Sn2SO5 (C2/m)

Sn2SO5 was derived from Pb2SO5 (C2/m) by replacing Pb by Sn.

Method
We optimised the atoms and lattice with plane-wave r2SCAN in VASP, keeping the symmetry. We then ran the hybrid HSE06@PBE (GPAW) on the result. For comparison we relaxed it with PBEsol (VASP).

Computing times, on virtual CPUs of a shared Intel Xeon server
Method | k-points | One run
r2SCAN (VASP) | 6×6×5 | not given
r2SCAN (GPAW) | 6×6×5 | 34 min on 8 CPUs
PBEsol (VASP) | 6×6×5 | not given
SCAN (VASP) | 6×6×5 | not given
HSE06@PBE (GPAW) | 3×3×2 | 5.1 min on 6 CPUs
One run is the wall time to compute the 16-atom cell from scratch, at fixed geometry with those k-points, plus any analysis of its bands, orbitals and charges, which differs between methods.

A machine-learned potential finds that this structure, once disturbed, distorts and gains at least 9 meV per atom. The formation energy's elemental references include the S8 molecule.

Properties
Property | r2SCAN | HSE06@PBE | PBEsol
Band gap (eV) | 2.75 | 3.35 | 2.45
Formation energy (eV/atom) | −1.448 | n/a | −1.438
Volume per atom (Å³) | 14.65 | n/a | 14.60
Harmonic-mean electron mass (m_e) | 0.660 | n/a | 0.585
Harmonic-mean hole mass (m_e) | 1.28 | n/a | 1.29

In r2SCAN the gap is indirect; the valence edge is mainly O p and Sn s; the conduction edge is mainly Sn p. The machine-learned potential MACE-MPA-0 disagrees on the volume per atom, giving 15.69 Å³.

Stability
At 0 K, local-orbital PBEsol in the program CP2K finds no imaginary vibration at the zone centre, though the machine-learned potential MACE-MPA-0 finds it unstable against strain.

Structure
data_Sn2SO5
_symmetry_space_group_name_H-M 'C2/m'
_symmetry_Int_Tables_number 12
_cell_length_a 13.764
_cell_length_b 5.554
_cell_length_c 6.882
_cell_angle_alpha 90
_cell_angle_beta 117.01
_cell_angle_gamma 90
loop_
_atom_site_label
_atom_site_fract_x
_atom_site_fract_y
_atom_site_fract_z
O1 0 0.252 0
O2 0.7191 0 0.2584
O3 0.3612 0.2849 0.2164
O4 0.0966 0 0.4461
S1 0.1639 0 0.6849
Sn1 0.5168 0 0.2652
Sn2 0.1441 0 0.1289